Crystal record: NbMo3Se3Te5 (P3m1)

NbMo3Se3Te5 was built from WMo3Se3Te5 (P3m1; itself made from MoTe2 by substitution) by replacing W by Nb.

Method
We optimised the atoms and lattice with plane-wave rev-vdW-DF2 in VASP, keeping the symmetry.

Computing times, on virtual CPUs of a shared Intel Xeon server
Method | k-points | One run
rev-vdW-DF2 (VASP) | 11×11×1 | not given
r2SCAN (GPAW) | 11×11×1 | 3 min on 8 CPUs
One run is the wall time to compute the 12-atom cell from scratch, at fixed geometry with those k-points, plus any analysis of its bands, orbitals and charges, which differs between methods.

The density of states is a broadened average over interpolated bands, and can be 20% or more from the value at the Fermi level itself.

Properties
Property | rev-vdW-DF2
Formation energy (eV/atom) | −0.422
Volume per atom (Å³) | 23.72
Density of states within 0.4 eV of E_F (states/eV per atom) | 0.30

It has no band gap in rev-vdW-DF2, and the states at the Fermi level are mainly Nb d and Te p.

Structure
data_NbMo3Se3Te5
_symmetry_space_group_name_H-M 'P3m1'
_symmetry_Int_Tables_number 156
_cell_length_a 3.468
_cell_length_b 3.468
_cell_length_c 27.324
_cell_angle_alpha 90
_cell_angle_beta 90
_cell_angle_gamma 120
loop_
_atom_site_label
_atom_site_fract_x
_atom_site_fract_y
_atom_site_fract_z
Se1 0 0 0.0522
Se2 0 0 0.6954
Se3 0.3333 0.6667 0.9405
Mo1 0.3333 0.6667 0.1106
Mo2 0.3333 0.6667 0.6367
Mo3 0 0 0.8821
Te1 0.3333 0.6667 0.3029
Te2 0 0 0.1787
Te3 0.3333 0.6667 0.4445
Te4 0.3333 0.6667 0.814
Te5 0 0 0.5687
Nb1 0 0 0.3737